Relaxed structures: Ba2TiSnO6

Hydrostatic pressure was applied to Ba2TiSnO6. The atoms and the lattice relaxed at each pressure.

Ba2TiSnO6 (Fm-3m), relaxed in r2SCAN (VASP):
{"group": "Fm-3m", "cell": {"a": 8.132}, "sites": [["Ba", "8c", 0.25, 0.25, 0.25], ["O", "24e", 0, 0, 0.2441], ["Sn", "4b", 0, 0, 0.5], ["Ti", "4a", 0, 0, 0]]}

Ba2TiSnO6 (Fm-3m), relaxed in SCAN (VASP):
{"group": "Fm-3m", "cell": {"a": 8.12}, "sites": [["Ba", "8c", 0.25, 0.25, 0.25], ["O", "24e", 0, 0, 0.2443], ["Sn", "4b", 0, 0, 0.5], ["Ti", "4a", 0, 0, 0]]}

Ba2TiSnO6 (Fm-3m), relaxed in MS1 (VASP):
{"group": "Fm-3m", "cell": {"a": 8.158}, "sites": [["Ba", "8c", 0.25, 0.25, 0.25], ["O", "24e", 0, 0, 0.2442], ["Sn", "4b", 0, 0, 0.5], ["Ti", "4a", 0, 0, 0]]}

Ba2TiSnO6 (Fm-3m), relaxed in CAM-B3LYP (VASP):
{"group": "Fm-3m", "cell": {"a": 8.117}, "sites": [["Ba", "8c", 0.25, 0.25, 0.25], ["O", "24e", 0, 0, 0.2439], ["Sn", "4b", 0, 0, 0.5], ["Ti", "4a", 0, 0, 0]]}

Ba2TiSnO6 (Fm-3m), relaxed in BLYP (SIESTA):
{"group": "Fm-3m", "cell": {"a": 8.324}, "sites": [["Ba", "8c", 0.25, 0.25, 0.25], ["O", "24e", 0, 0, 0.2425], ["Sn", "4b", 0, 0, 0.5], ["Ti", "4a", 0, 0, 0]]}

Ba2TiSnO6 (Fm-3m), at 1.5 GPa, relaxed in r2SCAN (VASP):
{"group": "Fm-3m", "cell": {"a": 8.109}, "sites": [["Ba", "8c", 0.25, 0.25, 0.25], ["O", "24e", 0, 0, 0.2441], ["Sn", "4b", 0, 0, 0.5], ["Ti", "4a", 0, 0, 0]]}

Ba2TiSnO6 (Fm-3m), at 1.5 GPa, relaxed in PBEsol (VASP):
{"group": "Fm-3m", "cell": {"a": 8.071}, "sites": [["Ba", "8c", 0.25, 0.25, 0.25], ["O", "24e", 0, 0, 0.2435], ["Sn", "4b", 0, 0, 0.5], ["Ti", "4a", 0, 0, 0]]}

Ba2TiSnO6 (Fm-3m), at 1.5 GPa, relaxed in MS1 (VASP):
{"group": "Fm-3m", "cell": {"a": 8.133}, "sites": [["Ba", "8c", 0.25, 0.25, 0.25], ["O", "24e", 0, 0, 0.2442], ["Sn", "4b", 0, 0, 0.5], ["Ti", "4a", 0, 0, 0]]}

Ba2TiSnO6 (Fm-3m), at 1.5 GPa, relaxed in CAM-B3LYP (VASP):
{"group": "Fm-3m", "cell": {"a": 8.094}, "sites": [["Ba", "8c", 0.25, 0.25, 0.25], ["O", "24e", 0, 0, 0.2439], ["Sn", "4b", 0, 0, 0.5], ["Ti", "4a", 0, 0, 0]]}

Ba2TiSnO6 (Fm-3m), at 1.5 GPa, relaxed in HSE06 (VASP):
{"group": "Fm-3m", "cell": {"a": 8.077}, "sites": [["Ba", "8c", 0.25, 0.25, 0.25], ["O", "24e", 0, 0, 0.2439], ["Sn", "4b", 0, 0, 0.5], ["Ti", "4a", 0, 0, 0]]}

Ba2TiSnO6 (Fm-3m), at 1.5 GPa, relaxed in BLYP (SIESTA):
{"group": "Fm-3m", "cell": {"a": 8.294}, "sites": [["Ba", "8c", 0.25, 0.25, 0.25], ["O", "24e", 0, 0, 0.2425], ["Sn", "4b", 0, 0, 0.5], ["Ti", "4a", 0, 0, 0]]}

Ba2TiSnO6 (Fm-3m), at 3 GPa, relaxed in r2SCAN (VASP):
{"group": "Fm-3m", "cell": {"a": 8.086}, "sites": [["Ba", "8c", 0.25, 0.25, 0.25], ["O", "24e", 0, 0, 0.2441], ["Sn", "4b", 0, 0, 0.5], ["Ti", "4a", 0, 0, 0]]}

Ba2TiSnO6 (Fm-3m), at 3 GPa, relaxed in PBEsol (VASP):
{"group": "Fm-3m", "cell": {"a": 8.048}, "sites": [["Ba", "8c", 0.25, 0.25, 0.25], ["O", "24e", 0, 0, 0.2435], ["Sn", "4b", 0, 0, 0.5], ["Ti", "4a", 0, 0, 0]]}

Ba2TiSnO6 (Fm-3m), at 3 GPa, relaxed in MS1 (VASP):
{"group": "Fm-3m", "cell": {"a": 8.109}, "sites": [["Ba", "8c", 0.25, 0.25, 0.25], ["O", "24e", 0, 0, 0.2442], ["Sn", "4b", 0, 0, 0.5], ["Ti", "4a", 0, 0, 0]]}

Ba2TiSnO6 (Fm-3m), at 3 GPa, relaxed in CAM-B3LYP (VASP):
{"group": "Fm-3m", "cell": {"a": 8.073}, "sites": [["Ba", "8c", 0.25, 0.25, 0.25], ["O", "24e", 0, 0, 0.244], ["Sn", "4b", 0, 0, 0.5], ["Ti", "4a", 0, 0, 0]]}

Ba2TiSnO6 (Fm-3m), at 3 GPa, relaxed in HSE06 (VASP):
{"group": "Fm-3m", "cell": {"a": 8.055}, "sites": [["Ba", "8c", 0.25, 0.25, 0.25], ["O", "24e", 0, 0, 0.2439], ["Sn", "4b", 0, 0, 0.5], ["Ti", "4a", 0, 0, 0]]}

Ba2TiSnO6 (Fm-3m), at 3 GPa, relaxed in BLYP (SIESTA):
{"group": "Fm-3m", "cell": {"a": 8.266}, "sites": [["Ba", "8c", 0.25, 0.25, 0.25], ["O", "24e", 0, 0, 0.2426], ["Sn", "4b", 0, 0, 0.5], ["Ti", "4a", 0, 0, 0]]}

Ba2TiSnO6 (Fm-3m), at 6 GPa, relaxed in r2SCAN (VASP):
{"group": "Fm-3m", "cell": {"a": 8.043}, "sites": [["Ba", "8c", 0.25, 0.25, 0.25], ["O", "24e", 0, 0, 0.2442], ["Sn", "4b", 0, 0, 0.5], ["Ti", "4a", 0, 0, 0]]}

Ba2TiSnO6 (Fm-3m), at 6 GPa, relaxed in SCAN (VASP):
{"group": "Fm-3m", "cell": {"a": 8.034}, "sites": [["Ba", "8c", 0.25, 0.25, 0.25], ["O", "24e", 0, 0, 0.2443], ["Sn", "4b", 0, 0, 0.5], ["Ti", "4a", 0, 0, 0]]}

Ba2TiSnO6 (Fm-3m), at 6 GPa, relaxed in MS1 (VASP):
{"group": "Fm-3m", "cell": {"a": 8.065}, "sites": [["Ba", "8c", 0.25, 0.25, 0.25], ["O", "24e", 0, 0, 0.2442], ["Sn", "4b", 0, 0, 0.5], ["Ti", "4a", 0, 0, 0]]}

Ba2TiSnO6 (Fm-3m), at 6 GPa, relaxed in CAM-B3LYP (VASP):
{"group": "Fm-3m", "cell": {"a": 8.032}, "sites": [["Ba", "8c", 0.25, 0.25, 0.25], ["O", "24e", 0, 0, 0.244], ["Sn", "4b", 0, 0, 0.5], ["Ti", "4a", 0, 0, 0]]}

Ba2TiSnO6 (Fm-3m), at 6 GPa, relaxed in HSE06 (VASP):
{"group": "Fm-3m", "cell": {"a": 8.013}, "sites": [["Ba", "8c", 0.25, 0.25, 0.25], ["O", "24e", 0, 0, 0.2439], ["Sn", "4b", 0, 0, 0.5], ["Ti", "4a", 0, 0, 0]]}

Ba2TiSnO6 (Fm-3m), at 6 GPa, relaxed in BLYP (SIESTA):
{"group": "Fm-3m", "cell": {"a": 8.213}, "sites": [["Ba", "8c", 0.25, 0.25, 0.25], ["O", "24e", 0, 0, 0.2427], ["Sn", "4b", 0, 0, 0.5], ["Ti", "4a", 0, 0, 0]]}
